Relaxed structures: AuGaAl

Films of AuGaAl with (110) faces were cut to different thicknesses. Each has the bulk's composition, and bare surfaces. The in-plane lattice was held at the bulk's, and all atoms relaxed.

The (110) surface of AuGaAl (P4mm), 6.5 Å film, relaxed in PBEsol (VASP):
9
Lattice="5.7766 0 0 0 4.3134 0 0 0 17.306" pbc="T T F"
Al 1.51 0 6.391
Ga 4.189 0 6.388
Au 0.081 2.157 6.484
Au 0.053 0 8.653
Al 1.59 2.157 8.653
Ga 4.126 2.157 8.653
Au 0.081 2.157 10.822
Al 1.51 0 10.915
Ga 4.189 0 10.918

The (110) surface of AuGaAl (P4mm), 8.6 Å film, relaxed in PBEsol (VASP):
12
Lattice="5.7766 0 0 0 4.3134 0 0 0 19.4589" pbc="T T F"
Au 0.059 2.157 6.326
Al 1.489 0 6.412
Ga 4.211 0 6.37
Al 1.589 2.157 8.464
Ga 4.129 2.157 8.467
Au 0.078 0 8.784
Au 0.078 2.157 10.675
Al 1.589 0 10.995
Ga 4.129 0 10.992
Al 1.489 2.157 13.047
Au 0.059 0 13.133
Ga 4.211 2.157 13.089

The (110) surface of AuGaAl (P4mm), 10.8 Å film, relaxed in PBEsol (VASP):
15
Lattice="5.7766 0 0 0 4.3134 0 0 0 21.6119" pbc="T T F"
Al 1.503 0 6.431
Ga 4.213 0 6.397
Au 0.069 2.157 6.364
Al 1.571 2.157 8.513
Ga 4.104 2.157 8.484
Au 0.047 0 8.775
Al 1.657 0 10.806
Ga 4.105 0 10.806
Au 0.108 2.157 10.806
Au 0.047 0 12.837
Al 1.571 2.157 13.099
Ga 4.104 2.157 13.128
Al 1.503 0 15.181
Ga 4.213 0 15.215
Au 0.069 2.157 15.247

The (110) surface of AuGaAl (P4mm), 12.9 Å film, relaxed in PBEsol (VASP):
18
Lattice="5.7766 0 0 0 4.3134 0 0 0 23.7649" pbc="T T F"
Ga 4.217 0 6.343
Al 1.508 0 6.4
Au 0.069 2.157 6.358
Al 1.571 2.157 8.512
Ga 4.108 2.157 8.463
Au 0.05 0 8.731
Al 1.622 0 10.814
Ga 4.108 0 10.805
Au 0.077 2.157 10.785
Au 0.077 0 12.98
Al 1.622 2.157 12.951
Ga 4.108 2.157 12.96
Au 0.05 2.157 15.034
Al 1.571 0 15.253
Ga 4.108 0 15.302
Au 0.069 0 17.406
Al 1.508 2.157 17.365
Ga 4.217 2.157 17.422
